Zr4TiO10 (Immm)

The starting structure is that of ZrO2 (Fm-3m), with 1/5 of the Zr replaced by Ti in one ordered arrangement.

Structure relaxed by r2SCAN in our DFT code. Also run on that structure: the hybrid PBE0+D3(BJ)-ATM (our DFT code). Relaxed separately: PBEsol (our DFT code) and the machine-learned potential SevenNet-l3i5.

Computing times, on virtual CPUs of a shared Intel Xeon (Granite Rapids) server
Method | k-points | One run
r2SCAN (our DFT code) | 9×9×9 | 3.6 min on 2 CPUs
r2SCAN (VASP) | 9×9×9 | not given
PBEsol (our DFT code) | 9×9×9 | 3.6 min on 1 CPU
r2SCAN+D3(BJ)-ATM (our DFT code) | 9×9×9 | 2.5 min on 2 CPUs
PBE0+D3(BJ)-ATM (our DFT code) | 5×5×5 | 3.3 min on 4 CPUs
SevenNet-l3i5 | n/a | 1.2 s on 1 CPU
One run is the wall time to compute the 15-atom cell from scratch, at fixed geometry with those k-points, plus any analysis of its bands, orbitals and charges, which differs between methods.

A machine-learned potential finds that this structure, once disturbed, distorts and gains at least 99 meV per atom.

Orthorhombic, Immm (No. 71), with a = 3.573 Å, b = 5.035 Å, c = 17.736 Å
O 8l (0, 0.246, 0.0956), 8l (0, 0.249, 0.3009), 4h (1/2, 0.238, 0)
Ti 2a (0, 0, 0)
Zr 4i (0, 0, 0.1984), 4i (0, 0, 0.4029)

Zr has 8 O at 2.17 to 2.21 Å; Ti has 8 O at 2.10 to 2.15 Å.

Property | r2SCAN | PBE0+D3(BJ)-ATM | PBEsol | SevenNet-l3i5
Band gap (eV) | 2.24 | 4.17 | 1.88 | n/a
Formation energy (eV/atom) | −3.540 | n/a | −3.337 | −3.159
Volume per atom (Å³) | 10.64 | n/a | 10.49 | 10.98

In r2SCAN the gap is nearly direct; the valence edge is mainly O p; the conduction edge is mainly Ti d.

At 0 K, SevenNet-l3i5 finds it unstable, with imaginary vibration at the zone centre (down to 211i cm⁻¹).